Relaxed structures: PdHg

One point defect at a time was put into PdHg: Hg vacancy; Pd-on-Hg antisite. The perfect cell has 32 atoms. Its lattice was held, and the atoms relaxed.

A neutral Hg vacancy in PdHg (P4/mmm), 32-atom cell, relaxed in r2SCAN (VASP):
{"group": "I4/mmm", "cell": {"a": 8.644, "c": 15.127}, "sites": [["Hg", "2b", 0, 0, 0.5], ["Hg", "4c", 0, 0.5, 0], ["Hg", "4d", 0, 0.5, 0.25], ["Hg", "4e", 0, 0, 0.2484], ["Hg", "8f", 0.25, 0.25, 0.25], ["Hg", "8h", 0.2366, 0.2366, 0], ["Pd", "16n", 0, 0.2488, 0.3771], ["Pd", "16n", 0, 0.251, 0.1263]]}

A neutral Hg vacancy in PdHg (P4/mmm), 32-atom cell, relaxed in PBE (VASP):
{"group": "I4/mmm", "cell": {"a": 8.716, "c": 15.255}, "sites": [["Hg", "2b", 0, 0, 0.5], ["Hg", "4c", 0, 0.5, 0], ["Hg", "4d", 0, 0.5, 0.25], ["Hg", "4e", 0, 0, 0.2484], ["Hg", "8f", 0.25, 0.25, 0.25], ["Hg", "8h", 0.2368, 0.2368, 0], ["Pd", "16n", 0, 0.2488, 0.3771], ["Pd", "16n", 0, 0.2513, 0.1265]]}

A neutral Pd-on-Hg antisite in PdHg (P4/mmm), 32-atom cell, relaxed in r2SCAN (VASP):
{"group": "I4/mmm", "cell": {"a": 8.644, "c": 15.127}, "sites": [["Hg", "2b", 0, 0, 0.5], ["Hg", "4c", 0, 0.5, 0], ["Hg", "4d", 0, 0.5, 0.25], ["Hg", "4e", 0, 0, 0.2508], ["Hg", "8f", 0.25, 0.25, 0.25], ["Hg", "8h", 0.2404, 0.2404, 0], ["Pd", "2a", 0, 0, 0], ["Pd", "16n", 0, 0.2491, 0.1265], ["Pd", "16n", 0, 0.2497, 0.3771]]}

A neutral Pd-on-Hg antisite in PdHg (P4/mmm), 32-atom cell, relaxed in PBE (VASP):
{"group": "I4/mmm", "cell": {"a": 8.716, "c": 15.255}, "sites": [["Hg", "2b", 0, 0, 0.5], ["Hg", "4c", 0, 0.5, 0], ["Hg", "4d", 0, 0.5, 0.25], ["Hg", "4e", 0, 0, 0.2509], ["Hg", "8f", 0.25, 0.25, 0.25], ["Hg", "8h", 0.2405, 0.2405, 0], ["Pd", "2a", 0, 0, 0], ["Pd", "16n", 0, 0.2487, 0.1264], ["Pd", "16n", 0, 0.2498, 0.3771]]}
